Relaxed structures: SrAuBiSe3

Films of SrAuBiSe3 were cut with (010) or (110) faces. Each has the bulk's composition, and bare surfaces. Indices refer to the conventional cell of the ordered crystal (P21/m). The in-plane lattice was held at the bulk's, and all atoms relaxed.

The (010) surface of SrAuBiSe3 (P21/m), 12.2 Å film, relaxed in r2SCAN:
36
Lattice="10.0393 -0.0464 0 -3.1012 7.7838 0 0 0 23.1646" pbc="T T F"
Se -2.495 7.013 5.8
Se -0.938 3.232 5.87
Se 3.066 7.392 6.423
Au 4.07 5.157 6.623
Sr 3.236 0.342 6.888
Bi 1.29 3.903 7.237
Se 4.949 3.023 7.478
Bi 7.53 4.908 7.486
Sr 8.743 0.692 7.663
Se -0.093 5.682 8.754
Se 1.38 1.757 8.917
Au 2.795 6.888 8.867
Au 4.019 4.148 9.499
Se 6.643 6.558 10.07
Se 8.033 2.644 10.161
Se 2.783 5.679 11.046
Sr -0.671 7.534 11.227
Bi 0.444 3.349 11.422
Bi 6.494 4.389 11.742
Sr 7.61 0.204 11.938
Se 4.155 2.058 12.118
Se -1.095 5.093 13.004
Se 0.295 1.179 13.094
Au 2.919 3.589 13.665
Se 5.558 5.981 14.247
Au 4.144 0.849 14.297
Se 7.032 2.056 14.411
Sr -1.805 7.045 15.501
Bi -0.591 2.83 15.678
Se 1.989 4.714 15.687
Bi 5.648 3.834 15.928
Sr 3.702 7.396 16.276
Au 2.868 2.58 16.541
Se 3.872 0.345 16.741
Se 7.876 4.506 17.294
Se 9.433 0.724 17.365

The (010) surface of SrAuBiSe3 (P21/m), 12.2 Å film, relaxed in PBEsol:
36
Lattice="9.7923 -0.0059 0 -2.994 7.673 0 0 0 23.1646" pbc="T T F"
Se -0.827 3.242 5.916
Se -2.437 6.923 5.852
Se 3.065 7.131 6.418
Au 4.149 4.948 6.671
Sr 3.163 0.242 6.942
Bi 1.379 3.842 7.342
Se 4.97 2.797 7.524
Bi 7.347 4.88 7.575
Sr 8.483 0.78 7.669
Se -0.041 5.588 8.878
Au 2.794 6.656 8.857
Se 1.36 1.65 8.974
Au 4.017 3.922 9.519
Se 7.828 2.659 10.141
Se 6.539 6.564 10.06
Se 2.828 5.487 11.05
Sr -0.591 7.427 11.293
Bi 0.495 3.28 11.42
Bi 6.303 4.387 11.745
Sr 7.39 0.24 11.872
Se 3.971 2.181 12.114
Se -1.03 5.008 13.024
Se 0.26 1.103 13.105
Au 2.781 3.745 13.645
Se 5.438 6.017 14.19
Au 4.004 1.011 14.307
Se 6.84 2.079 14.287
Sr -1.684 6.887 15.495
Bi -0.549 2.788 15.59
Se 1.828 4.871 15.641
Bi 5.419 3.825 15.823
Sr 3.635 7.425 16.223
Au 2.649 2.719 16.493
Se 3.733 0.536 16.747
Se 7.625 4.425 17.248
Se 9.235 0.744 17.313

The (110) surface of SrAuBiSe3 (P21/m), 10.8 Å film, relaxed in r2SCAN:
36
Lattice="10.0393 -0.0409 0 -3.1011 8.7946 0 0 0 23.4412" pbc="T T F"
Se 6.194 6.111 6.407
Sr -0.985 7.009 7.109
Se 2.093 6.015 7.173
Bi 6.518 3.662 7.4
Se -0.855 4.041 7.581
Au 2.721 3.578 8.053
Se 7.503 0.684 8.28
Au 3.55 1.122 8.571
Bi -0.026 1.517 8.868
Sr 4.51 6.507 8.984
Se 1.335 7.429 9.11
Se -2.576 7.571 9.734
Se 6.271 4.12 10.138
Sr -0.687 5.225 10.574
Se 2.343 4.178 10.692
Bi 6.421 1.397 10.925
Au 3.087 1.73 11.4
Se 9.168 2.146 11.38
Au 0.782 8.087 12.041
Se 4.74 7.631 12.061
Bi -2.552 8.42 12.516
Se 1.526 5.639 12.749
Sr 4.556 4.593 12.867
Se 7.637 5.657 13.303
Se 6.445 2.246 13.707
Se 2.534 2.389 14.331
Sr -0.641 3.31 14.458
Bi 3.895 8.3 14.573
Au 0.319 8.695 14.87
Se 9.507 0.298 15.161
Au 1.148 6.239 15.388
Se 4.724 5.777 15.861
Bi 7.39 6.115 16.042
Sr 4.854 2.808 16.332
Se 1.776 3.802 16.268
Se 7.714 3.666 17.034

The (110) surface of SrAuBiSe3 (P21/m), 10.8 Å film, relaxed in PBEsol:
36
Lattice="9.7923 -0.0052 0 -2.994 8.679 0 0 0 23.4412" pbc="T T F"
Se 6.021 6.083 6.461
Se 2.058 5.87 7.232
Sr -0.956 6.921 7.164
Bi 6.273 3.617 7.478
Se -0.841 3.986 7.591
Au 2.686 3.518 8.131
Se 7.298 0.725 8.297
Au 3.5 1.074 8.707
Bi 0.041 1.537 8.898
Sr 4.43 6.465 9.033
Se 1.337 7.311 9.214
Se -2.484 7.463 9.755
Se 6.134 4.118 10.198
Sr -0.673 5.125 10.571
Se 2.304 4.135 10.701
Bi 6.193 1.347 10.914
Au 2.996 1.743 11.44
Se 8.939 2.139 11.408
Se 4.661 7.57 12.034
Au 0.812 7.971 12.001
Bi -2.384 8.367 12.528
Se 1.504 5.579 12.74
Sr 4.481 4.589 12.87
Se 7.466 5.591 13.244
Se 6.292 2.251 13.686
Se 2.472 2.403 14.227
Sr -0.622 3.249 14.408
Bi 3.768 8.177 14.543
Au 0.309 8.64 14.734
Se 9.297 0.305 15.144
Au 1.122 6.196 15.31
Se 4.65 5.728 15.851
Bi 7.328 6.092 15.963
Se 1.751 3.844 16.209
Sr 4.764 2.793 16.278
Se 7.58 3.626 16.981
